Relaxed structures: GdCo2Ge2

Shear strain was applied to GdCo2Ge2 between [001] and [100]. The strain is the decrease of the right angle between them, in hundredths of a radian. Indices refer to the conventional cell of the ordered crystal (I4/mmm). Only the atoms relaxed in the strained cells.

GdCo2Ge2 (I4/mmm), +1.5% shear strain between [001] and [100], spin-polarized, relaxed in PBEsol:
{"group": "C2/m", "cell": {"a": 10.76, "b": 3.909, "c": 3.909, "beta": 110.44}, "sites": [["Co", "4i", 0.25, 0, 0.7521], ["Gd", "2a", 0, 0, 0], ["Ge", "4i", 0.1283, 0.5, 0.6291]]}

GdCo2Ge2 (I4/mmm), +1.5% shear strain between [001] and [100], spin-polarized, relaxed in r2SCAN (doubtful):
{"group": "C2/m", "cell": {"a": 10.837, "b": 3.934, "c": 3.934, "beta": 110.43}, "sites": [["Co", "4i", 0.2499, 0.5, 0.2481], ["Gd", "2a", 0, 0, 0], ["Ge", "4i", 0.128, 0.5, 0.6291]]}

GdCo2Ge2 (I4/mmm), +3% shear strain between [001] and [100], spin-polarized, relaxed in PBEsol:
{"group": "C2/m", "cell": {"a": 10.706, "b": 3.909, "c": 3.91, "beta": 109.69}, "sites": [["Co", "4i", 0.25, 0, 0.7542], ["Gd", "2a", 0, 0, 0], ["Ge", "4i", 0.1283, 0.5, 0.63]]}

GdCo2Ge2 (I4/mmm), +3% shear strain between [001] and [100], spin-polarized, relaxed in r2SCAN (doubtful):
{"group": "C2/m", "cell": {"a": 10.783, "b": 3.934, "c": 3.935, "beta": 109.67}, "sites": [["Co", "4i", 0.2499, 0.5, 0.2463], ["Gd", "2a", 0, 0, 0], ["Ge", "4i", 0.128, 0.5, 0.6302]]}

GdCo2Ge2 (I4/mmm), +4.5% shear strain between [001] and [100], spin-polarized, relaxed in PBEsol:
{"group": "C2/m", "cell": {"a": 10.652, "b": 3.909, "c": 3.91, "beta": 108.94}, "sites": [["Co", "4i", 0.25, 0, 0.7562], ["Gd", "2a", 0, 0, 0], ["Ge", "4i", 0.1283, 0.5, 0.6308]]}

GdCo2Ge2 (I4/mmm), +4.5% shear strain between [001] and [100], spin-polarized, relaxed in r2SCAN (doubtful):
{"group": "C2/m", "cell": {"a": 10.728, "b": 3.934, "c": 3.935, "beta": 108.92}, "sites": [["Co", "4i", 0.25, 0.5, 0.2444], ["Gd", "2a", 0, 0, 0], ["Ge", "4i", 0.128, 0.5, 0.6313]]}
